Relaxed structures: K2SbNbO6

Biaxial strain was applied to K2SbNbO6 in the (100) plane. Positive strain is tensile. Indices refer to the conventional cell of the ordered crystal (Pmm2). On the tetragonal axes of the simpler crystal in which O and Sb aren't told apart, (100) is of the type {100}. The atoms and the rest of the lattice relaxed, so that the only stress is the imposed one.

K2SbNbO6 (Pmm2), -1% biaxial strain in the (100) plane, relaxed in PBEsol:
{"group": "Pmm2", "cell": {"a": 3.995, "b": 7.849, "c": 3.965}, "sites": [["K", "2h", 0.5, 0.2498, 0.4807], ["Nb", "1a", 0, 0, 0.9919], ["O", "1a", 0, 0, 0.4736], ["O", "1b", 0, 0.5, 0.4774], ["O", "1c", 0.5, 0, 0.9725], ["O", "1d", 0.5, 0.5, 0.9782], ["O", "2g", 0, 0.2498, 0.9757], ["Sb", "1b", 0, 0.5, 0.9776]]}

K2SbNbO6 (Pmm2), -2% biaxial strain in the (100) plane, relaxed in PBEsol:
{"group": "Pmmm", "cell": {"a": 3.925, "b": 4.011, "c": 7.77}, "sites": [["K", "2r", 0, 0.5, 0.2496], ["Nb", "1b", 0.5, 0, 0], ["O", "1a", 0, 0, 0], ["O", "1c", 0, 0, 0.5], ["O", "1f", 0.5, 0.5, 0], ["O", "1h", 0.5, 0.5, 0.5], ["O", "2s", 0.5, 0, 0.25], ["Sb", "1d", 0.5, 0, 0.5]]}

K2SbNbO6 (Pmm2), -3% biaxial strain in the (100) plane, relaxed in PBEsol:
{"group": "Pmmm", "cell": {"a": 3.885, "b": 4.027, "c": 7.691}, "sites": [["K", "2r", 0, 0.5, 0.2495], ["Nb", "1b", 0.5, 0, 0], ["O", "1a", 0, 0, 0], ["O", "1c", 0, 0, 0.5], ["O", "1f", 0.5, 0.5, 0], ["O", "1h", 0.5, 0.5, 0.5], ["O", "2s", 0.5, 0, 0.2501], ["Sb", "1d", 0.5, 0, 0.5]]}

K2SbNbO6 (Pmm2), -3% biaxial strain in the (100) plane, other dimensions held, relaxed in PBEsol:
{"group": "Pmmm", "cell": {"a": 3.885, "b": 3.979, "c": 7.691}, "sites": [["K", "2r", 0, 0.5, 0.2495], ["Nb", "1b", 0.5, 0, 0], ["O", "1a", 0, 0, 0], ["O", "1c", 0, 0, 0.5], ["O", "1f", 0.5, 0.5, 0], ["O", "1h", 0.5, 0.5, 0.5], ["O", "2s", 0.5, 0, 0.2502], ["Sb", "1d", 0.5, 0, 0.5]]}
